Rb3Bi2Br9 (P-3m1)

Rb3Bi2Br9 was built from Cs3Bi2Br9 (P-3m1) by replacing Cs by Rb.

We optimised the atoms and lattice with plane-wave PBEsol in our DFT code, keeping the symmetry. We then ran the hybrid HSEsol (VASP) on the result. For comparison we relaxed it with the machine-learned potential PET-MAD-S 1.6.

Computing times, on virtual CPUs of a shared Intel Xeon (Granite Rapids) server
Method | k-points | One run
PBEsol (our DFT code) | 4×4×3 | 86 s on 1 CPU
r2SCAN+D3(BJ) (our DFT code) | 4×4×3 | 57 s on 1 CPU
HSEsol (VASP) | 2×2×2 | not given
PET-MAD-S 1.6 | n/a | under 1 s on 1 CPU
One run is the wall time to compute the 14-atom cell from scratch, at fixed geometry with those k-points, plus any analysis of its bands, orbitals and charges, which differs between methods.

A machine-learned potential finds that this structure, once disturbed, distorts and gains at least 15 meV per atom. Spin-orbit coupling is left out of the properties listed below, though the crystal holds Bi. The formation energy's elemental references include the Br2 molecule. In PBEsol, the valence edge lies off the points of symmetry and was only roughly located, which at times puts the hole mass 10% or more off.

Property | Method and value
Band gap (eV) | PBEsol gives 2.37, HSEsol gives 3.07
Formation energy (eV/atom) | PBEsol gives −1.330, PET-MAD-S 1.6 gives −1.487
Volume per atom (Å³) | PBEsol gives 37.14, PET-MAD-S 1.6 gives 38.26
Harmonic-mean electron mass (m_e) | PBEsol gives 0.348
Harmonic-mean hole mass (m_e) | PBEsol gives 1.16
Mean electronic permittivity | PBEsol gives 4.15

In PBEsol the gap is nearly direct; the valence edge is mainly Br p; the conduction edge is mainly Bi p.

At 0 K, PBEsol finds it unstable, with imaginary vibration at the zone centre (down to 28i cm⁻¹).

The crystal is trigonal (P-3m1). Its primitive cell in POSCAR format:
Rb3Bi2Br9
1.0
6.7824 0 -3.9158
-6.7824 0 -3.9158
0 9.7889 0
Br Rb Bi
9 3 2
Direct
0.1638 0.3276 0.6581
0.6724 0.8362 0.6581
0.1638 0.8362 0.6581
0.8362 0.6724 0.3419
0.8362 0.1638 0.3419
0.5 0.5 0
0.5 0 0
0 0.5 0
0.3276 0.1638 0.3419
0.3333 0.6667 0.353
0.6667 0.3333 0.647
0 0 0
0.3333 0.6667 0.8088
0.6667 0.3333 0.1912